Relaxed structures: NaBiTi2O6

In NaBiTi2O6, every Ti atom was replaced by Nb or Hf. Each began in the structure of NaBiTi2O6, and the atoms and the lattice relaxed within its symmetry.

NaBiTi2O6 (Fm-3m), unstable to distortion according to a learned potential, relaxed in r2SCAN (VASP):
{"group": "Fm-3m", "cell": {"a": 7.73}, "sites": [["Bi", "4a", 0, 0, 0], ["Na", "4b", 0, 0, 0.5], ["O", "24d", 0, 0.25, 0.25], ["Ti", "8c", 0.25, 0.25, 0.25]]}

NaBiTi2O6 (Fm-3m), unstable to distortion according to a learned potential, relaxed in PBEsol (Quantum ESPRESSO):
{"group": "Fm-3m", "cell": {"a": 7.699}, "sites": [["Bi", "4a", 0, 0, 0], ["Na", "4b", 0, 0, 0.5], ["O", "24d", 0, 0.25, 0.25], ["Ti", "8c", 0.25, 0.25, 0.25]]}

NaBiNb2O6 (Fm-3m), unstable to distortion according to a learned potential, relaxed in PBEsol (Quantum ESPRESSO):
{"group": "Fm-3m", "cell": {"a": 7.983}, "sites": [["Bi", "4a", 0, 0, 0], ["Na", "4b", 0, 0, 0.5], ["Nb", "8c", 0.25, 0.25, 0.25], ["O", "24d", 0, 0.25, 0.25]]}

NaBiHf2O6 (Fm-3m), unstable to distortion according to a learned potential, relaxed in PBEsol (Quantum ESPRESSO):
{"group": "Fm-3m", "cell": {"a": 8.13}, "sites": [["Bi", "4a", 0, 0, 0], ["Hf", "8c", 0.25, 0.25, 0.25], ["Na", "4b", 0, 0, 0.5], ["O", "24d", 0, 0.25, 0.25]]}

NaBiHf2O6 (Fm-3m), held on the lattice of NaBiTi2O6, relaxed in r2SCAN (VASP):
{"group": "Fm-3m", "cell": {"a": 7.73}, "sites": [["Bi", "4a", 0, 0, 0], ["Hf", "8c", 0.25, 0.25, 0.25], ["Na", "4b", 0, 0, 0.5], ["O", "24d", 0, 0.25, 0.25]]}

NaBiHf2O6 (Fm-3m), held on the lattice of NaBiTi2O6, relaxed in PBEsol (Quantum ESPRESSO):
{"group": "Fm-3m", "cell": {"a": 7.699}, "sites": [["Bi", "4a", 0, 0, 0], ["Hf", "8c", 0.25, 0.25, 0.25], ["Na", "4b", 0, 0, 0.5], ["O", "24d", 0, 0.25, 0.25]]}
